Orthorhombic ZrVW2N2 from first principles

ZrVW2N2 was derived from ZrTiW2N2 (Amm2; itself made from Ti2N by substitution) by replacing Ti by V.

r2SCAN: meta-GGA DFT, gave the structure
HSE06: hybrid DFT, relaxed for itself

Computing times, on virtual CPUs of a shared AMD EPYC server
Method | k-points | One run
r2SCAN | 13×8×8 | 81 s on 1 CPU
r2SCAN+SOC | 13×8×8 | 2 min on 2 CPUs
HSE06 | 11×7×7 | 75 s on 4 CPUs
PBEsol+DMFT (w2dynamics) | 14×8×8 | not given
One run is the wall time to compute the 6-atom cell from scratch, at fixed geometry with those k-points, plus any analysis of its bands, orbitals and charges, which differs between methods. DMFT's k-points and times are for primitive cells, which can have fewer atoms, and one run covers its bands and all the iterations of its loop.

A machine-learned potential finds that this structure, once disturbed, distorts and gains at least 76 meV per atom. The plasma energy is the unscreened one, from the bands' slopes on the Fermi surface, which was sampled on a fine grid of its own, and not on the k-mesh. It is not the plasmon's energy, which is shifted by transitions between bands. Among metals that have been measured, Drude fits to optical data mostly come within 10% of such values for simple and noble metals. They are up to about 40% lower for transition metals and their compounds, and lower still for strongly correlated ones. The mean over directions is a root mean square. Spin-orbit coupling can matter with W: in tests on metals with 5d elements, it lowered the plasma energy by 5% typically and 17% at most. The product ρλ of resistivity and mean free path follows from the Fermi surface alone, which was sampled on a fine grid of its own, and not on the k-mesh. It assumes one mean free path λ for all electrons, and gives neither ρ nor λ by itself. The smaller it is, the less resistivity a thin film's or wire's surfaces add. As a guide to real films it is rough: among metals that have been measured, fits to resistivity against thickness match it for some, and are larger for most, at times tenfold. The mean over directions is a harmonic one. Spin-orbit coupling can matter with W: in tests on W and Pt, it raised ρλ by 10 to 25%. HSE06 tends to make a metal's bands too wide and its moments too large, so a GGA is often nearer to measurement.

The crystal is orthorhombic (Amm2). Its primitive cell in POSCAR format:
ZrVW2N2
1.0
2.9914 0 0
0 3.5435 3.6047
0 -3.5435 3.6047
N V Zr W
2 1 1 2
Direct
0.5 0.4752 0.4752
0 0.0246 0.0246
0 0.2903 0.2903
0 0.7142 0.7142
0.5 0.7824 0.2133
0.5 0.2133 0.7824

Property | Method and value
Formation energy (eV/atom) | r2SCAN gives −0.578, HSE06 gives −0.518
Volume per atom (Å³) | r2SCAN gives 12.74, HSE06 gives 12.52
Drude plasma energy (mean over directions), in eV | r2SCAN gives 3.68
Resistivity times mean free path, ρλ (mean over directions), in 10⁻¹⁶ Ω m² | r2SCAN gives 13.1

It has no band gap in r2SCAN, and the states at the Fermi level are mainly W d and V d. It has none in HSE06 either. Dynamical mean-field theory (PBEsol+DMFT in w2dynamics; U = 5.8 eV and J = 0.64 eV on V d; a static U of 6 eV on N p) describes the paramagnet at 600 K. Such results depend on U and J, and some true Mott insulators stay metals. The paramagnet is a Fermi liquid. It has a mass enhancement of 1.1 and no large unscreened d moment.

At 0 K, PBEsol in a DFT program finds it unstable, with imaginary vibration at the zone centre (down to 59i cm⁻¹).